Crystal record: CaTi2Sn2 (P4/nmm)

This crystal was derived from CaTi2Pb2 (P4/nmm; itself made from CaBe2Ge2 by substitution) by replacing Pb by Sn.

PBEsol: plane-wave DFT (VASP), gave the structure
SevenNet-0: machine-learned potential, relaxed for itself
SCAN: meta-GGA DFT (VASP), at the PBEsol geometry
PBE: plane-wave DFT (GPAW), at the PBEsol geometry

Computing times, on virtual CPUs of a shared server
Method | k-points | One run
PBEsol (VASP) | 7×7×2 | not given
PBE (GPAW) | 7×7×2 | 4.3 min on 6 CPUs
SCAN (VASP) | 7×7×2 | not given
SevenNet-0 | n/a | under 1 s on 1 CPU
One run is the wall time to compute the 10-atom cell from scratch, at fixed geometry with those k-points, plus any analysis of its bands, orbitals and charges, which differs between methods.

The density of states is a broadened average over interpolated bands, and can be 20% or more from the value at the Fermi level itself. The spins were started parallel, and another order may lie lower.

The crystal is tetragonal (P4/nmm). Its primitive cell in extended XYZ format, in Å:
10
Lattice="4.3186 0 0 0 4.3186 0 0 0 12.8121" pbc="T T T"
Ca 2.159 0 9.418
Ca 0 2.159 3.395
Ti 0 2.159 10.99
Ti 2.159 0 1.823
Ti 2.159 2.159 6.406
Ti 0 0 6.406
Sn 2.159 2.159 0
Sn 0 0 0
Sn 2.159 0 4.558
Sn 0 2.159 8.254

At 0 K, SevenNet-0 finds it unstable against strain.

Property | Method and value
Formation energy (eV/atom) | PBEsol gives −0.102, SevenNet-0 gives −0.137
Spin moment per atom (μB) | PBEsol gives 0.38, SCAN gives 0.85, PBE gives 0.50
Volume per atom (Å³) | PBEsol gives 23.89, SevenNet-0 gives 25.11
Density of states at E_F (states/eV per atom) | PBEsol gives 1.64, SCAN gives 0.96, PBE gives 1.53

It has no band gap in PBEsol, and the states at the Fermi level are mainly Ti d. With 9×9×3 k-points in place of 7×7×2, PBEsol converged to another spin state. All-electron LDA in the program FLEUR disagrees on the spin moment per atom, giving 0.10 μB.